Orthorhombic Au4Bi4O4Se3S from first principles

This crystal was modelled from AuBiOS (C2/m) by replacing 75% of the S by Se in an ordered pattern.

How was it computed?
Structure relaxed by r2SCAN in the program VASP. Also run on that structure: the hybrid HSE06 (VASP). Relaxed separately: PBEsol (VASP) and the machine-learned potential SevenNet-l3i5.

Computing times, on virtual CPUs of a shared AMD EPYC server
Method | k-points | One run
r2SCAN (VASP) | 6×6×6 | 4.3 min on 16 CPUs
PBEsol (VASP) | 6×6×6 | 3.4 min on 12 CPUs
HSE06 (VASP) | 3×3×3 | 34 min on 16 CPUs
SevenNet-l3i5 | n/a | under 1 s on 1 CPU
One run is the wall time to compute the 16-atom cell from scratch, at fixed geometry with those k-points, plus any analysis of its bands, orbitals and charges, which differs between methods.

Spin-orbit coupling is left out of the properties listed below, though the crystal holds Bi. The formation energy's elemental references include the S8 molecule.

What does the calculation predict?
Property | Method and value
Band gap (eV) | r2SCAN gives 0.05, HSE06 gives 0.40, PBEsol gives 0.00
Formation energy (eV/atom) | r2SCAN gives −0.684, PBEsol gives −0.652, SevenNet-l3i5 gives −0.620
Volume per atom (Å³) | r2SCAN gives 19.36, PBEsol gives 18.83, SevenNet-l3i5 gives 19.53

What is known of its stability?
At 0 K, SevenNet-l3i5 finds a vibration that is very soft or unstable.

Where are the atoms?
The crystal is orthorhombic (Imm2). Its primitive cell in extended XYZ format, in Å:
16
Lattice="0 0 5.6986 0 -5.6633 0 9.6003 2.8317 2.8493" pbc="T T T"
O 4.824 1.421 5.695
O 4.824 -1.421 2.853
O 4.824 -1.421 5.695
O 4.824 1.421 2.853
Se 1.982 -2.832 4.274
Se 2.087 0 1.425
Se 7.554 0 4.274
S 7.561 -2.832 7.123
Au 0.017 -4.251 1.425
Au 9.501 1.421 7.123
Au 0.017 -1.412 1.425
Au 9.501 -1.421 7.123
Bi 6.054 -2.832 4.274
Bi 6.054 0 7.123
Bi 3.595 -2.832 1.425
Bi 3.586 0 4.274

Bi has 4 O at 2.35 to 2.36 Å.